Orthorhombic MgCd3SeS3 from first principles

MgCd3SeS3 was built from MgCd3SeTe3 (Amm2; itself made from CdTe by substitution) by replacing Te by S.

HSE06: hybrid DFT (our DFT code), gave the structure
r2SCAN: meta-GGA DFT (our DFT code), relaxed for itself
MACE-MPA-0: machine-learned potential, relaxed for itself

Computing times, on virtual CPUs of a shared AMD EPYC server
Method | k-points | One run
HSE06 (our DFT code) | 5×3×3 | 80 s on 2 CPUs
r2SCAN (our DFT code) | 5×3×3 | 44 s on 1 CPU
GLLB-SC (GPAW) | 5×3×3 | not given
MN15 (VASP) | 4×2×2 | not given
G0W0@PBEsol (VASP) | 3×2×2 | not given
evGW@r2SCAN (VASP) | 3×2×2 | not given
MACE-MPA-0 | n/a | under 1 s on 1 CPU
One run is the wall time to compute the 8-atom cell from scratch, at fixed geometry with those k-points, plus any analysis of its bands, orbitals and charges, which differs between methods. Semilocal runs correct the energies, forces and stresses of MN15 (VASP) for a coarse k-mesh, and a single run's time leaves them out.

The formation energy's elemental references include the S8 molecule.

The crystal is orthorhombic (Amm2). Its primitive cell in extended XYZ format, in Å:
8
Lattice="4.1718 0 0 0 4.1719 5.8878 0 -4.1719 5.8878" pbc="T T T"
Mg 0 0 0.016
Se 2.086 0 7.368
Cd 0 0 5.797
Cd 2.086 2.017 2.979
Cd 2.086 -2.017 2.979
S 0 -2.149 4.451
S 0 2.149 4.451
S 2.086 0 1.398

Mg has 4 S at 2.49 to 2.50 Å.

At 0 K, HSE06 finds no imaginary vibration at the zone centre.

Property | HSE06 | r2SCAN | MACE-MPA-0
Band gap (eV) | 2.15 | 1.67 | n/a
Formation energy (eV/atom) | −0.962 | −1.005 | −0.819
Volume per atom (Å³) | 25.62 | 25.53 | 26.46
Bulk modulus (GPa) | n/a | n/a | 48
Harmonic-mean electron mass (m_e) | n/a | 0.173 | n/a
Harmonic-mean hole mass (m_e) | n/a | 0.40 | n/a

In HSE06 the gap is direct. evGW@r2SCAN tends to overestimate gaps. The self-consistent evGW@r2SCAN in the program VASP gives a band gap of 2.63 eV. MN15 typically makes a semiconductor's gap 1.1 eV too wide. The hybrid MN15 in the program VASP disagrees on the band gap, giving 3.41 eV. LDA in our DFT code disagrees on the band gap, giving 1.07 eV.